Computed properties of NbTiMo6N8 (P2/m)

NbTiMo6N8 was modelled from NbWMo6N8 (P2/m; itself made from MoN by substitution) by replacing W by Ti.

PBE: plane-wave DFT (our DFT code), gave the structure
PET-OMat-S: machine-learned potential, relaxed for itself
r2SCAN: meta-GGA DFT (our DFT code), relaxed for itself

Computing times, on virtual CPUs of a shared Intel Xeon (Granite Rapids) server
Method | k-points | One run
PBE (our DFT code) | 6×6×6 | 3.6 min on 1 CPU
r2SCAN (our DFT code) | 6×6×6 | 1.9 min on 6 CPUs
PET-OMat-S | n/a | under 1 s on 1 CPU
One run is the wall time to compute the 16-atom cell from scratch, at fixed geometry with those k-points, plus any analysis of its bands, orbitals and charges, which differs between methods.

A machine-learned potential finds that this structure, once disturbed, distorts and gains at least 5 meV per atom. The density of states is a broadened average over interpolated bands, and can be 20% or more from the value at the Fermi level itself.

data_NbTiMo6N8
_symmetry_space_group_name_H-M 'P2/m'
_symmetry_Int_Tables_number 10
_cell_length_a 4.962
_cell_length_b 5.749
_cell_length_c 5.675
_cell_angle_alpha 90
_cell_angle_beta 90.14
_cell_angle_gamma 90
loop_
_atom_site_label
_atom_site_fract_x
_atom_site_fract_y
_atom_site_fract_z
N1 0.1693 0.5 0.7454
N2 0.3349 0.2536 0.251
N3 0.163 0 0.7545
Nb1 0.5 0 0.5
Mo1 0 0.2568 0
Mo2 0 0.2479 0.5
Mo3 0.5 0.5 0
Mo4 0.5 0 0
Ti1 0.5 0.5 0.5

Property | PBE | PET-OMat-S | r2SCAN
Formation energy (eV/atom) | −0.619 | −0.677 | −0.738
Volume per atom (Å³) | 10.12 | 10.13 | 10.03
Bulk modulus (GPa) | n/a | 323 | n/a
Density of states within 0.4 eV of E_F (states/eV per atom) | 0.45 | n/a | 0.43
Highest phonon at Γ (cm⁻¹) | 608 | 599 | n/a

It has no band gap in PBE, and the states at the Fermi level are mainly Mo d. Local-orbital PBEsol in the program SIESTA disagrees on the formation energy, giving −1.091 eV/atom.

At 0 K, PBE finds it unstable, with imaginary vibration at the zone centre (down to 59i cm⁻¹).